Relaxed structures: Ti3Si2

In Ti3Si2, a fraction x of the Ti atoms was replaced by Zr. Every composition used one cell of 10 atoms with 6 of these sites, and the atoms and the lattice relaxed.

Ti3Si2 (P4/mbm), relaxed in r2SCAN (VASP):
{"group": "P4/mbm", "cell": {"a": 6.673, "c": 3.404}, "sites": [["Si", "4g", 0.1266, 0.3734, 0], ["Ti", "2a", 0, 0, 0], ["Ti", "4h", 0.1723, 0.6723, 0.5]]}

Ti3Si2 (P4/mbm), relaxed in PBEsol (GPAW):
{"group": "P4/mbm", "cell": {"a": 6.644, "c": 3.367}, "sites": [["Si", "4g", 0.1272, 0.3728, 0], ["Ti", "2a", 0, 0, 0], ["Ti", "4h", 0.1722, 0.6722, 0.5]]}

Ti3Si2 (P4/mbm), relaxed in SG4 (VASP):
{"group": "P4/mbm", "cell": {"a": 6.642, "c": 3.365}, "sites": [["Si", "4g", 0.1271, 0.3729, 0], ["Ti", "2a", 0, 0, 0], ["Ti", "4h", 0.1721, 0.6721, 0.5]]}

ZrTi2Si2 (P4/mbm), relaxed in PBEsol (GPAW):
{"group": "P4/mbm", "cell": {"a": 6.901, "c": 3.341}, "sites": [["Si", "4g", 0.1234, 0.3766, 0], ["Ti", "4h", 0.1722, 0.6722, 0.5], ["Zr", "2a", 0, 0, 0]]}

ZrTi2Si2 (P4/mbm), relaxed in SG4 (VASP):
{"group": "P4/mbm", "cell": {"a": 6.903, "c": 3.339}, "sites": [["Si", "4g", 0.1232, 0.3768, 0], ["Ti", "4h", 0.1721, 0.6721, 0.5], ["Zr", "2a", 0, 0, 0]]}

Zr2TiSi2 (P4/mbm), relaxed in PBEsol (GPAW):
{"group": "P4/mbm", "cell": {"a": 6.818, "c": 3.708}, "sites": [["Si", "4g", 0.1259, 0.3741, 0], ["Ti", "2a", 0, 0, 0], ["Zr", "4h", 0.174, 0.674, 0.5]]}

Zr2TiSi2 (P4/mbm), relaxed in SG4 (VASP):
{"group": "P4/mbm", "cell": {"a": 6.819, "c": 3.713}, "sites": [["Si", "4g", 0.1258, 0.3742, 0], ["Ti", "2a", 0, 0, 0], ["Zr", "4h", 0.174, 0.674, 0.5]]}

Zr5TiSi4 (P4/m), relaxed in PBEsol (GPAW):
{"group": "P4/m", "cell": {"a": 6.94, "c": 3.677}, "sites": [["Si", "4j", 0.121, 0.3728, 0], ["Ti", "1a", 0, 0, 0], ["Zr", "1c", 0.5, 0.5, 0], ["Zr", "4k", 0.1723, 0.6767, 0.5]]}

Zr5TiSi4 (P4/m), relaxed in SG4 (VASP):
{"group": "P4/m", "cell": {"a": 6.944, "c": 3.682}, "sites": [["Si", "4j", 0.1209, 0.373, 0], ["Ti", "1a", 0, 0, 0], ["Zr", "1c", 0.5, 0.5, 0], ["Zr", "4k", 0.1721, 0.6766, 0.5]]}

Zr3Si2 (P4/mbm), relaxed in r2SCAN (VASP):
{"group": "P4/mbm", "cell": {"a": 7.104, "c": 3.71}, "sites": [["Si", "4g", 0.1219, 0.3781, 0], ["Zr", "2a", 0, 0, 0], ["Zr", "4h", 0.174, 0.674, 0.5]]}

Zr3Si2 (P4/mbm), relaxed in PBEsol (GPAW):
{"group": "P4/mbm", "cell": {"a": 7.062, "c": 3.644}, "sites": [["Si", "4g", 0.1226, 0.3774, 0], ["Zr", "2a", 0, 0, 0], ["Zr", "4h", 0.1745, 0.6745, 0.5]]}

Zr3Si2 (P4/mbm), relaxed in SG4 (VASP):
{"group": "P4/mbm", "cell": {"a": 7.066, "c": 3.65}, "sites": [["Si", "4g", 0.1224, 0.3776, 0], ["Zr", "2a", 0, 0, 0], ["Zr", "4h", 0.1743, 0.6743, 0.5]]}
